Relaxed structures: PtS2O8

In PtS2O8, every S atom was replaced by Se or Te. Each began in the structure of PtS2O8, and the atoms and the lattice relaxed within its symmetry.

PtS2O8 (C2/m), relaxed in rev-vdW-DF2 (VASP):
{"group": "C2/m", "cell": {"a": 9.53, "b": 6.796, "c": 4.575, "beta": 101.13}, "sites": [["O", "4i", 0.1486, 0.5, 0.2331], ["O", "4i", 0.1788, 0, 0.3198], ["O", "8j", 0.1168, 0.1715, 0.7647], ["Pt", "2a", 0, 0, 0], ["S", "4i", 0.201, 0, 0.6579]]}

PtSe2O8 (C2/m), relaxed in rev-vdW-DF2 (VASP):
{"group": "C2/m", "cell": {"a": 12.797, "b": 5.461, "c": 4.804, "beta": 91.49}, "sites": [["O", "4i", 0.1343, 0, 0.2261], ["O", "4i", 0.2237, 0.5, 0.3599], ["O", "8j", 0.0782, 0.2297, 0.7432], ["Pt", "2a", 0, 0, 0], ["Se", "4i", 0.151, 0, 0.5815]]}

PtTe2O8 (C2/m), unstable to distortion according to a learned potential, relaxed in rev-vdW-DF2 (VASP) (doubtful: two programs disagree under rev-vdW-DF2):
{"group": "C2/m", "cell": {"a": 10.196, "b": 6.505, "c": 5.134, "beta": 105.27}, "sites": [["O", "4i", 0.1094, 0.5, 0.24], ["O", "4i", 0.171, 0, 0.3022], ["O", "8j", 0.1006, 0.2003, 0.8152], ["Pt", "2a", 0, 0, 0], ["Te", "4i", 0.2082, 0, 0.6863]]}

PtSe2O8 (C2/m), held on the lattice of PtS2O8, relaxed in r2SCAN+rVV10 (VASP):
{"group": "C2/m", "cell": {"a": 9.566, "b": 6.503, "c": 4.553, "beta": 101.13}, "sites": [["O", "4i", 0.1179, 0.5, 0.229], ["O", "4i", 0.1855, 0, 0.2877], ["O", "8j", 0.1109, 0.1913, 0.7771], ["Pt", "2a", 0, 0, 0], ["Se", "4i", 0.2133, 0, 0.6649]]}

PtSe2O8 (C2/m), held on the lattice of PtS2O8, relaxed in rev-vdW-DF2 (VASP):
{"group": "C2/m", "cell": {"a": 9.529, "b": 6.795, "c": 4.575, "beta": 101.14}, "sites": [["O", "4i", 0.1126, 0.5, 0.2276], ["O", "4i", 0.1889, 0, 0.2828], ["O", "8j", 0.1103, 0.1854, 0.7768], ["Pt", "2a", 0, 0, 0], ["Se", "4i", 0.2162, 0, 0.6641]]}
